Ta2MoWSe8 (Pm)

This crystal was modelled from NbMoSe4 (R3m; itself made from MoSe2 by substitution) by replacing 50% of the Mo by W in an ordered pattern, then replacing Nb by Ta.

How was it computed?
Structure relaxed by r2SCAN+D3(BJ) in the program VASP. Also run on that structure: the hybrid HSE06+D3(BJ) (VASP). Relaxed separately: rev-vdW-DF2 (VASP).

Computing times, on virtual CPUs of a shared AMD EPYC server
Method | k-points | One run
r2SCAN+D3(BJ) (VASP) | 9×5×3 | not given
r2SCAN+D3(BJ) (GPAW) | 9×5×3 | 4.3 min on 8 CPUs
rev-vdW-DF2 (VASP) | 9×5×3 | not given
HSE06+D3(BJ) (VASP) | 10×6×4 | not given
One run is the wall time to compute the 12-atom cell from scratch, at fixed geometry with those k-points, plus any analysis of its bands, orbitals and charges, which differs between methods. HSE06+D3(BJ) (VASP) takes its exact exchange from every second k-point along each axis.

HSE06+D3(BJ) tends to make a metal's bands too wide and its moments too large, so a GGA is often nearer to measurement. The density of states is a broadened average over interpolated bands, and can be 20% or more from the value at the Fermi level itself. A review of the runs doubts the density of states from r2SCAN+D3(BJ) (VASP), as the cell may not be fully relaxed.

What does the calculation predict?
Method | Formation energy (eV/atom) | Volume per atom (Å³) | Density of states within 0.4 eV of E_F (states/eV per atom)
r2SCAN+D3(BJ) | −0.792 | 21.22 | 0.36
HSE06+D3(BJ) | n/a | n/a | 0.28
rev-vdW-DF2 | −0.703 | 21.18 | 0.39

It has no band gap in r2SCAN+D3(BJ), and the states at the Fermi level are mainly Ta d. It has none in HSE06+D3(BJ) either.

Where are the atoms?
The crystal is monoclinic (Pm). Its primitive cell in extended XYZ format, in Å:
12
Lattice="-3.3829 0 0 0 -5.8565 -0.0001 0 1.9442 12.8554" pbc="T T T"
Se 0 -0.005 8.12
Se -1.691 -2.931 8.114
Se 0 -0.005 4.752
Se -1.691 -2.931 4.759
Se 0 -3.908 1.624
Se -1.691 -0.974 1.627
Se -1.691 0.971 11.217
Se 0 -1.964 11.221
Ta 0 -3.913 6.438
Ta -1.691 -0.973 6.438
W -1.691 -2.944 12.851
Mo 0 -0.001 12.851